Computed properties of Ta4Nb5Rh (P4/mmm)

The starting structure is a calculated one from the Alexandria database (agm003647908).

Method
The geometry is from r2SCAN (our DFT code, 500 eV cutoff) under symmetry constraints. Single-point runs followed with the hybrid HSE06 (our DFT code). Values from PBEsol (our DFT code) follow a separate relaxation.

Computing times, on virtual CPUs of a shared Intel Xeon server
Method | k-points | One run
r2SCAN (our DFT code) | 9×9×2 | 59 s on 1 CPU
r2SCAN (VASP) | 9×9×2 | not given
PBEsol (our DFT code) | 9×9×2 | 38 s on 1 CPU
r2SCAN+rVV10 (our DFT code) | 9×9×2 | 60 s on 1 CPU
HSE06 (our DFT code) | 9×9×2 | 55 s on 6 CPUs
HISS (our DFT code) | 9×9×2 | 56 s on 6 CPUs
One run is the wall time to compute the 10-atom cell from scratch, at fixed geometry with those k-points, plus any analysis of its bands, orbitals and charges, which differs between methods.

HSE06 tends to make a metal's bands too wide and its moments too large, so a GGA is often nearer to measurement. The density of states is a broadened average over interpolated bands, and can be 20% or more from the value at the Fermi level itself.

Structure
The crystal is tetragonal (P4/mmm). Its primitive cell in extended XYZ format, in Å:
10
Lattice="3.2775 0 0 0 3.2775 0 0 0 16.3527" pbc="T T T"
Nb 1.639 1.639 0
Nb 1.639 1.639 3.358
Nb 1.639 1.639 12.994
Nb 1.639 1.639 6.625
Nb 1.639 1.639 9.727
Rh 0 0 8.176
Ta 0 0 1.657
Ta 0 0 14.695
Ta 0 0 4.977
Ta 0 0 11.375

Stability
At 0 K, PBEsol finds no imaginary vibration at the zone centre, though the machine-learned potential PET-MAD-S 1.6 finds it unstable, with imaginary vibration in a supercell of 40 atoms (down to 62i cm⁻¹).

Properties
Formation energy (eV/atom): r2SCAN gives −0.102, PBEsol gives −0.096
Volume per atom (Å³): r2SCAN gives 17.57, PBEsol gives 17.17
Bulk modulus (GPa): PBEsol gives 203
Density of states at E_F (states/eV per atom): r2SCAN gives 1.05, HSE06 gives 0.92, PBEsol gives 1.05
Shear modulus (GPa): PBEsol gives 50
Debye temperature from elasticity (K): PBEsol gives 261

It has no band gap in r2SCAN, and the states at the Fermi level are mainly Nb d and Ta d. It has none in HSE06 or HISS either. The machine-learned potential PET-MAD-S 1.6 disagrees on the bulk modulus, giving 139 GPa.